BeAl2Te4 (I-4)

The starting structure is a calculated one, made by putting other elements into a structure from the Materials Project or the Crystallography Open Database and relaxing it with the learned potential PET-OMat.

Our DFT code relaxed the cell in r2SCAN, with our DFT code's soft PAW datasets, plane waves to 500 eV, Gaussian smearing of 0.02 eV. That geometry also served for the hybrid HSE06 (VASP). A copy was also relaxed with PBEsol (our DFT code) and the machine-learned potential PET-OMat-S.

Computing times, on virtual CPUs of a shared AMD EPYC server
Method | k-points | One run
r2SCAN (our DFT code) | 6×6×6 | 77 s on 1 CPU
PBEsol (our DFT code) | 6×6×6 | 42 s on 1 CPU
r2SCAN+rVV10 (our DFT code) | 6×6×6 | 34 s on 1 CPU
TASK (GPAW) | 6×6×6 | not given
HSE06 (VASP) | 3×3×3 | not given
r2SCANh (VASP) | 3×3×3 | not given
PET-OMat-S | n/a | under 1 s on 1 CPU
One run is the wall time to compute the 7-atom cell from scratch, at fixed geometry with those k-points, plus any analysis of its bands, orbitals and charges, which differs between methods.

Spin-orbit coupling is left out of the properties listed below, though the crystal holds Te.

{"space_group": "I-4 (No. 82)", "abc_angstrom": [5.883, 5.883, 11.807], "angles": [90, 90, 90], "sites": [["Be", "2a", 0, 0, 0], ["Al", "2b", 0, 0, 0.5], ["Al", "2d", 0.5, 0, 0.25], ["Te", "8g", 0.2251, 0.2512, 0.1265]]}

Be has 4 Te at 2.48 Å; Al has 4 Te at 2.63 to 2.64 Å.

Property | r2SCAN | HSE06 | PBEsol | PET-OMat-S
Band gap (eV) | 2.14 | 2.47 | 1.58 | n/a
Formation energy (eV/atom) | −0.533 | n/a | −0.378 | −0.425
Volume per atom (Å³) | 29.19 | n/a | 28.14 | 29.52
Mean static permittivity | 9.2 | n/a | 10.4 | n/a
Bulk modulus (GPa) | n/a | n/a | 38 | 34
Harmonic-mean hole mass (m_e) | 0.37 | n/a | 0.30 | n/a
Long-wavelength refractive index | 2.67 | n/a | 2.90 | n/a
Shear modulus (GPa) | n/a | n/a | 24 | 22
Debye temperature from elasticity (K) | n/a | n/a | 243 | 235

In r2SCAN the valence edge is mainly Te p; the conduction edge is mainly Al s and Te p.

At 0 K, r2SCAN finds no imaginary vibration at the zone centre.